Relaxed structures: ZrCuSi

In ZrCuSi, one Cu atom in 8 was replaced by Li, Mn or Zn. All runs used one cell of 24 atoms, in which the atoms and the lattice relaxed.

ZrCuSi (Pnma), relaxed in HSE06:
{"group": "Pnma", "cell": {"a": 6.508, "b": 3.929, "c": 7.277}, "sites": [["Cu", "4c", 0.1693, 0.75, 0.5758], ["Si", "4c", 0.223, 0.25, 0.3993], ["Zr", "4c", 0.0102, 0.75, 0.1956]]}

Li substituting for Cu in ZrCuSi (Pnma), 1 in 8, relaxed in r2SCAN:
24
Lattice="-6.5077 3.9311 0.0184 6.5077 3.9311 -0.0184 0.0207 3.9311 -7.2748" pbc="T T T"
Li -2.142 8.845 -6.725
Cu 4.376 8.845 -6.73
Si 1.83 8.845 -6.567
Si 1.793 4.914 -6.541
Zr -0.048 6.881 -5.842
Zr -0.048 10.809 -5.842
Zr 3.202 6.875 -5.06
Zr -3.306 6.884 -5.042
Si -1.423 4.914 -4.355
Si -1.407 8.845 -4.339
Cu 1.112 4.914 -4.187
Cu 1.148 8.845 -4.202
Cu -1.102 2.952 -3.077
Cu -1.102 6.875 -3.077
Si 1.44 2.948 -2.915
Si 1.44 6.88 -2.915
Zr -3.184 4.914 -2.225
Zr 3.316 4.914 -2.229
Zr 0.057 0.983 -1.446
Zr 0.056 4.914 -1.427
Si -1.803 2.939 -0.735
Si -1.803 6.889 -0.735
Cu 2.177 2.929 -0.552
Cu -4.331 2.968 -0.534

Li substituting for Cu in ZrCuSi (Pnma), 1 in 8, relaxed in PBEsol:
24
Lattice="-6.4531 3.9098 0.0161 6.4531 3.9098 -0.0161 0.018 3.9098 -7.2272" pbc="T T T"
Li -2.121 8.797 -6.68
Cu 4.347 8.797 -6.682
Si 1.777 4.887 -6.497
Si 1.817 8.797 -6.522
Zr -0.047 6.846 -5.805
Zr -0.047 10.749 -5.805
Zr -3.276 6.846 -5.011
Zr 3.177 6.838 -5.027
Si -1.409 4.887 -4.33
Si -1.395 8.797 -4.316
Cu 1.109 4.887 -4.162
Cu 1.143 8.797 -4.176
Cu -1.101 2.936 -3.055
Cu -1.101 6.839 -3.055
Si 1.425 2.932 -2.893
Si 1.425 6.842 -2.893
Zr -3.16 4.887 -2.212
Zr 3.286 4.887 -2.212
Zr 0.054 0.977 -1.434
Zr 0.053 4.887 -1.416
Si -1.793 2.926 -0.729
Si -1.793 6.849 -0.729
Cu 2.149 2.913 -0.55
Cu -4.304 2.952 -0.534

Li substituting for Cu in ZrCuSi (Pnma), 1 in 8, relaxed in HSE06:
24
Lattice="-6.508 3.9331 0.0141 6.508 3.9331 -0.0141 0.0158 3.9331 -7.2933" pbc="T T T"
Li -2.147 8.85 -6.751
Cu 4.36 8.85 -6.752
Si 1.806 8.85 -6.568
Si 1.778 4.916 -6.549
Zr -0.063 6.886 -5.857
Zr -0.063 10.813 -5.857
Zr -3.318 6.89 -5.063
Zr 3.19 6.876 -5.077
Si -1.45 4.916 -4.378
Si -1.435 8.85 -4.368
Cu 1.097 4.916 -4.189
Cu 1.13 8.85 -4.202
Cu -1.091 2.953 -3.094
Cu -1.091 6.88 -3.094
Si 1.461 2.95 -2.91
Si 1.461 6.883 -2.91
Zr -3.176 4.916 -2.226
Zr 3.327 4.916 -2.23
Zr 0.066 0.983 -1.449
Zr 0.065 4.916 -1.429
Si -1.786 2.945 -0.744
Si -1.786 6.888 -0.744
Cu 2.182 2.934 -0.547
Cu -4.326 2.966 -0.533

Mn substituting for Cu in ZrCuSi (Pnma), 1 in 8, relaxed in r2SCAN:
24
Lattice="-6.5271 3.892 0.0183 6.5271 3.892 -0.0183 0.0207 3.892 -7.2761" pbc="T T T"
Mn -2.399 8.757 -6.782
Cu 4.383 8.757 -6.761
Si 1.777 4.865 -6.493
Si 1.888 8.757 -6.538
Zr -0.063 6.856 -5.885
Zr -0.063 10.658 -5.885
Zr 3.242 6.765 -5.068
Zr -3.285 6.857 -5.05
Si -1.436 8.757 -4.452
Si -1.414 4.865 -4.391
Cu 1.064 4.865 -4.165
Cu 1.128 8.757 -4.183
Cu -1.081 2.916 -3.093
Cu -1.081 6.814 -3.093
Si 1.458 2.917 -2.882
Si 1.458 6.813 -2.882
Zr 3.353 4.865 -2.263
Zr -3.169 4.865 -2.234
Zr 0.041 0.973 -1.394
Zr 0.115 4.865 -1.375
Si -1.803 2.957 -0.715
Si -1.803 6.773 -0.715
Cu 2.232 2.88 -0.514
Cu -4.295 2.958 -0.496

Mn substituting for Cu in ZrCuSi (Pnma), 1 in 8, relaxed in PBEsol:
24
Lattice="-6.4744 3.8629 0.0181 6.4744 3.8629 -0.0181 0.0203 3.8629 -7.2486" pbc="T T T"
Mn -2.359 8.691 -6.754
Cu 4.346 8.691 -6.74
Si 1.762 4.829 -6.456
Si 1.876 8.691 -6.501
Zr -0.07 6.805 -5.876
Zr -0.07 10.578 -5.876
Zr 3.212 6.719 -5.033
Zr -3.262 6.801 -5.015
Si -1.401 4.829 -4.385
Si -1.421 8.691 -4.436
Cu 1.113 8.691 -4.167
Cu 1.057 4.829 -4.148
Cu -1.067 2.896 -3.084
Cu -1.067 6.762 -3.084
Si 1.442 2.896 -2.862
Si 1.442 6.762 -2.862
Zr 3.326 4.829 -2.264
Zr -3.145 4.829 -2.24
Zr 0.048 0.966 -1.38
Zr 0.117 4.829 -1.36
Si -1.792 2.933 -0.73
Si -1.792 6.725 -0.73
Cu -4.263 2.936 -0.491
Cu 2.211 2.858 -0.509

Mn substituting for Cu in ZrCuSi (Pnma), 1 in 8, relaxed in HSE06:
24
Lattice="-6.5308 3.9008 0.0074 6.5308 3.9008 -0.0074 0.0085 3.9008 -7.2804" pbc="T T T"
Mn -2.436 8.777 -6.786
Cu 4.376 8.777 -6.767
Si 1.757 4.876 -6.493
Si 1.852 8.777 -6.534
Zr -0.076 6.863 -5.877
Zr -0.076 10.69 -5.877
Zr 3.233 6.772 -5.092
Zr -3.298 6.881 -5.085
Si -1.46 8.777 -4.472
Si -1.451 4.876 -4.4
Cu 1.039 4.876 -4.15
Cu 1.12 8.777 -4.176
Cu -1.081 2.922 -3.099
Cu -1.081 6.83 -3.099
Si 1.483 2.926 -2.873
Si 1.483 6.826 -2.873
Zr 3.363 4.876 -2.256
Zr -3.163 4.876 -2.219
Zr 0.042 0.975 -1.4
Zr 0.121 4.876 -1.381
Si -1.786 2.974 -0.712
Si -1.786 6.778 -0.712
Cu 2.229 2.891 -0.518
Cu -4.302 2.96 -0.511

Zn substituting for Cu in ZrCuSi (Pnma), 1 in 8, relaxed in r2SCAN:
24
Lattice="-6.5179 3.9238 0.0025 6.5179 3.9238 -0.0025 0.0028 3.9238 -7.2804" pbc="T T T"
Zn -2.072 8.829 -6.693
Cu 4.374 8.829 -6.718
Si 1.806 4.905 -6.556
Si 1.836 8.829 -6.56
Zr -0.054 6.868 -5.862
Zr -0.054 10.789 -5.862
Zr -3.319 6.864 -5.044
Zr 3.199 6.869 -5.046
Si -1.427 4.905 -4.368
Si -1.397 8.829 -4.299
Cu 1.117 4.905 -4.206
Cu 1.131 8.829 -4.208
Cu -1.118 2.956 -3.077
Cu -1.118 6.853 -3.077
Si 1.421 2.943 -2.92
Si 1.421 6.866 -2.92
Zr -3.212 4.905 -2.239
Zr 3.298 4.905 -2.235
Zr 0.058 0.981 -1.421
Zr 0.049 4.905 -1.418
Si -1.829 2.915 -0.753
Si -1.829 6.894 -0.753
Cu -4.383 2.944 -0.563
Cu 2.135 2.941 -0.566

Zn substituting for Cu in ZrCuSi (Pnma), 1 in 8, relaxed in PBEsol:
24
Lattice="-6.4641 3.9033 0.0028 6.4641 3.9033 -0.0028 0.0032 3.9033 -7.2353" pbc="T T T"
Zn -2.053 8.782 -6.65
Cu 4.344 8.782 -6.674
Si 1.792 4.879 -6.513
Si 1.824 8.782 -6.518
Zr -0.052 6.832 -5.827
Zr -0.052 10.733 -5.827
Zr -3.29 6.83 -5.011
Zr 3.174 6.832 -5.014
Si -1.412 4.879 -4.344
Si -1.381 8.782 -4.273
Cu 1.113 4.879 -4.182
Cu 1.129 8.782 -4.184
Cu -1.114 2.942 -3.056
Cu -1.114 6.816 -3.056
Si 1.407 2.928 -2.9
Si 1.407 6.83 -2.9
Zr -3.186 4.879 -2.227
Zr 3.27 4.879 -2.222
Zr 0.057 0.976 -1.412
Zr 0.048 4.879 -1.408
Si -1.817 2.9 -0.75
Si -1.817 6.859 -0.75
Cu 2.113 2.926 -0.564
Cu 2.113 6.833 -0.564

Zn substituting for Cu in ZrCuSi (Pnma), 1 in 8, relaxed in HSE06:
24
Lattice="-6.5208 3.9253 0.003 6.5208 3.9253 -0.003 0.0033 3.9253 -7.3069" pbc="T T T"
Cu 4.361 8.832 -6.754
Zn -2.092 8.832 -6.728
Si 1.785 4.907 -6.564
Si 1.816 8.832 -6.567
Zr -0.066 6.872 -5.884
Zr -0.066 10.792 -5.884
Zr -3.332 6.864 -5.06
Zr 3.189 6.875 -5.063
Si -1.448 4.907 -4.399
Si -1.421 8.832 -4.329
Cu 1.103 4.907 -4.211
Cu 1.115 8.832 -4.212
Cu -1.101 2.958 -3.099
Cu -1.101 6.856 -3.099
Si 1.444 2.945 -2.916
Si 1.444 6.869 -2.916
Zr -3.202 4.907 -2.25
Zr 3.311 4.907 -2.243
Zr 0.071 0.981 -1.426
Zr 0.061 4.907 -1.421
Si -1.807 2.916 -0.772
Si -1.807 6.897 -0.772
Cu -4.369 2.946 -0.554
Cu 2.151 2.942 -0.557
